Relaxed structures: Al2Cu

Films of Al2Cu with (11-20) faces were cut to different thicknesses. Each has the bulk's composition, and bare surfaces. Indices refer to the conventional cell of the ordered crystal (P-3m1). On the cubic axes of the simpler crystal in which Al and Cu aren't told apart, (11-20) is of the type {110}. The in-plane lattice was held at the bulk's, and all atoms relaxed.

The (11-20) surface of Al2Cu (P-3m1), 4.3 Å film, relaxed in r2SCAN (VASP):
9
Lattice="6.1901 0 0 0 4.8921 0 0 0 15.8457" pbc="T T F"
Al 1.979 0.785 6.522
Al 4.211 4.107 6.522
Cu 0 2.446 6.671
Cu 0 0 7.923
Al 4.2 1.628 7.923
Al 1.99 3.264 7.923
Cu 0 2.446 9.175
Al 1.979 0.785 9.324
Al 4.211 4.107 9.324

The (11-20) surface of Al2Cu (P-3m1), 4.3 Å film, relaxed in PBEsol (GPAW):
9
Lattice="6.1522 0 0 0 4.9367 0 0 0 15.8457" pbc="T T F"
Al 1.955 0.802 6.505
Al 4.197 4.134 6.505
Cu 0 2.468 6.666
Cu 0 0 7.923
Al 4.177 1.63 7.923
Al 1.975 3.307 7.923
Cu 0 2.468 9.18
Al 1.955 0.802 9.341
Al 4.197 4.134 9.341

The (11-20) surface of Al2Cu (P-3m1), 5.7 Å film, relaxed in r2SCAN (VASP):
12
Lattice="6.1901 0 0 0 4.8921 0 0 0 17.2685" pbc="T T F"
Al 1.959 0.804 6.51
Al 4.231 4.088 6.51
Cu 0 2.446 6.748
Cu 0 0 7.838
Al 4.209 1.615 7.886
Al 1.981 3.277 7.886
Al 1.981 0.831 9.383
Cu 0 2.446 9.43
Al 4.209 4.061 9.383
Cu 0 0 10.521
Al 4.231 1.642 10.758
Al 1.959 3.251 10.758

The (11-20) surface of Al2Cu (P-3m1), 5.7 Å film, relaxed in PBEsol (GPAW):
12
Lattice="6.1522 0 0 0 4.9367 0 0 0 17.2685" pbc="T T F"
Al 1.938 0.823 6.481
Al 4.214 4.114 6.481
Cu 0 2.468 6.746
Cu 0 0 7.842
Al 4.186 1.617 7.884
Al 1.967 3.319 7.884
Al 1.967 0.851 9.384
Cu 0 2.468 9.427
Al 4.186 4.086 9.384
Cu 0 0 10.522
Al 4.214 1.645 10.788
Al 1.938 3.292 10.788

The (11-20) surface of Al2Cu (P-3m1), 7.1 Å film, relaxed in r2SCAN (VASP):
15
Lattice="6.1901 0 0 0 4.8921 0 0 0 18.6914" pbc="T T F"
Al 1.941 0.84 6.559
Al 4.249 4.052 6.559
Cu 0 2.446 6.785
Cu 0 0 7.885
Al 4.196 1.601 7.906
Al 1.994 3.291 7.906
Al 1.944 0.862 9.346
Cu 0 2.446 9.346
Al 4.246 4.03 9.346
Cu 0 0 10.806
Al 4.196 1.601 10.785
Al 1.994 3.291 10.785
Cu 0 2.446 11.906
Al 1.941 0.84 12.133
Al 4.249 4.052 12.133

The (11-20) surface of Al2Cu (P-3m1), 7.1 Å film, relaxed in PBEsol (GPAW):
15
Lattice="6.1522 0 0 0 4.9367 0 0 0 18.6914" pbc="T T F"
Al 1.923 0.862 6.55
Al 4.229 4.075 6.55
Cu 0 2.468 6.781
Cu 0 0 7.887
Al 4.173 1.601 7.896
Al 1.979 3.335 7.896
Al 1.928 0.873 9.346
Cu 0 2.468 9.346
Al 4.224 4.063 9.346
Cu 0 0 10.804
Al 4.173 1.601 10.796
Al 1.979 3.335 10.796
Cu 0 2.468 11.91
Al 1.923 0.862 12.141
Al 4.229 4.075 12.141
